Relaxed structures: Cd5S3Se2

Biaxial strain was applied to Cd5S3Se2 in the (0001) plane. Positive strain is tensile. Indices refer to the conventional cell of the ordered crystal (R3m). On the cubic axes of the simpler crystal in which S and Se aren't told apart, (0001) is of the type {111}. The atoms and the rest of the lattice relaxed, so that the only stress is the imposed one.

Cd5S3Se2 (R3m), relaxed in r2SCAN:
{"group": "R3m", "cell": {"a": 4.226, "c": 51.837}, "sites": [["Cd", "3a", 0, 0, 0.1978], ["Cd", "3a", 0, 0, 0.4022], ["Cd", "3a", 0, 0, 0.6011], ["Cd", "3a", 0, 0, 0.8], ["Cd", "3a", 0, 0, 0.9988], ["S", "3a", 0, 0, 0.1487], ["S", "3a", 0, 0, 0.7509], ["S", "3a", 0, 0, 0.9498], ["Se", "3a", 0, 0, 0.3509], ["Se", "3a", 0, 0, 0.5499]]}

Cd5S3Se2 (R3m), -1% biaxial strain in the (0001) plane, relaxed in r2SCAN:
{"group": "R3m", "cell": {"a": 4.184, "c": 52.302}, "sites": [["Cd", "3a", 0, 0, 0.0014], ["Cd", "3a", 0, 0, 0.2002], ["Cd", "3a", 0, 0, 0.3992], ["Cd", "3a", 0, 0, 0.5981], ["Cd", "3a", 0, 0, 0.8025], ["S", "3a", 0, 0, 0.05], ["S", "3a", 0, 0, 0.2489], ["S", "3a", 0, 0, 0.851], ["Se", "3a", 0, 0, 0.4498], ["Se", "3a", 0, 0, 0.6488]]}

Cd5S3Se2 (R3m), -1% biaxial strain in the (0001) plane, relaxed in PBEsol:
{"group": "R3m", "cell": {"a": 4.146, "c": 51.848}, "sites": [["Cd", "3a", 0, 0, 0.0015], ["Cd", "3a", 0, 0, 0.2002], ["Cd", "3a", 0, 0, 0.3992], ["Cd", "3a", 0, 0, 0.5981], ["Cd", "3a", 0, 0, 0.8026], ["S", "3a", 0, 0, 0.05], ["S", "3a", 0, 0, 0.2489], ["S", "3a", 0, 0, 0.851], ["Se", "3a", 0, 0, 0.4498], ["Se", "3a", 0, 0, 0.6487]]}

Cd5S3Se2 (R3m), +1% biaxial strain in the (0001) plane, relaxed in r2SCAN:
{"group": "R3m", "cell": {"a": 4.269, "c": 51.374}, "sites": [["Cd", "3a", 0, 0, 0.0009], ["Cd", "3a", 0, 0, 0.1997], ["Cd", "3a", 0, 0, 0.3987], ["Cd", "3a", 0, 0, 0.5976], ["Cd", "3a", 0, 0, 0.802], ["S", "3a", 0, 0, 0.0505], ["S", "3a", 0, 0, 0.2494], ["S", "3a", 0, 0, 0.8516], ["Se", "3a", 0, 0, 0.4504], ["Se", "3a", 0, 0, 0.6493]]}

Cd5S3Se2 (R3m), +2% biaxial strain in the (0001) plane, relaxed in r2SCAN:
{"group": "R3m", "cell": {"a": 4.311, "c": 50.921}, "sites": [["Cd", "3a", 0, 0, 0.0006], ["Cd", "3a", 0, 0, 0.1995], ["Cd", "3a", 0, 0, 0.3984], ["Cd", "3a", 0, 0, 0.5973], ["Cd", "3a", 0, 0, 0.8017], ["S", "3a", 0, 0, 0.0507], ["S", "3a", 0, 0, 0.2497], ["S", "3a", 0, 0, 0.8518], ["Se", "3a", 0, 0, 0.4507], ["Se", "3a", 0, 0, 0.6496]]}

Cd5S3Se2 (R3m), +2% biaxial strain in the (0001) plane, other dimensions held, relaxed in r2SCAN:
{"group": "R3m", "cell": {"a": 4.311, "c": 51.839}, "sites": [["Cd", "3a", 0, 0, 0.0009], ["Cd", "3a", 0, 0, 0.1997], ["Cd", "3a", 0, 0, 0.3987], ["Cd", "3a", 0, 0, 0.5976], ["Cd", "3a", 0, 0, 0.8019], ["S", "3a", 0, 0, 0.0504], ["S", "3a", 0, 0, 0.2494], ["S", "3a", 0, 0, 0.8515], ["Se", "3a", 0, 0, 0.4505], ["Se", "3a", 0, 0, 0.6494]]}

Cd5S3Se2 (R3m), +2% biaxial strain in the (0001) plane, other dimensions held, relaxed in PBEsol:
{"group": "R3m", "cell": {"a": 4.272, "c": 51.384}, "sites": [["Cd", "3a", 0, 0, 0.0009], ["Cd", "3a", 0, 0, 0.1997], ["Cd", "3a", 0, 0, 0.3987], ["Cd", "3a", 0, 0, 0.5976], ["Cd", "3a", 0, 0, 0.802], ["S", "3a", 0, 0, 0.0504], ["S", "3a", 0, 0, 0.2494], ["S", "3a", 0, 0, 0.8515], ["Se", "3a", 0, 0, 0.4504], ["Se", "3a", 0, 0, 0.6494]]}
